Relaxed structures: CoPd

Films of CoPd with (11-20) faces were cut to different thicknesses. Each has the bulk's composition, and bare surfaces. Indices refer to the conventional cell of the ordered crystal (R-3m). On the cubic axes of the simpler crystal in which Co and Pd aren't told apart, (11-20) is of the type {110}. The in-plane lattice was held at the bulk's, and all atoms relaxed.

The (11-20) surface of CoPd (R-3m), 9.4 Å film, spin-polarized, relaxed in PBE (Quantum ESPRESSO):
14
Lattice="4.5652 -0.006 0 -1.5783 4.3821 0 0 0 21.0402" pbc="T T F"
Pd 2.283 -0.003 6.447
Co -0.789 2.191 6.863
Pd 1.493 2.188 7.757
Co 0 0 7.889
Pd 2.283 -0.003 9.16
Co -0.789 2.191 9.224
Co 0 0 10.52
Pd 1.493 2.188 10.52
Co -0.789 2.191 11.816
Pd 2.283 -0.003 11.88
Co 0 0 13.151
Pd 1.493 2.188 13.283
Co -0.789 2.191 14.177
Pd 2.283 -0.003 14.593
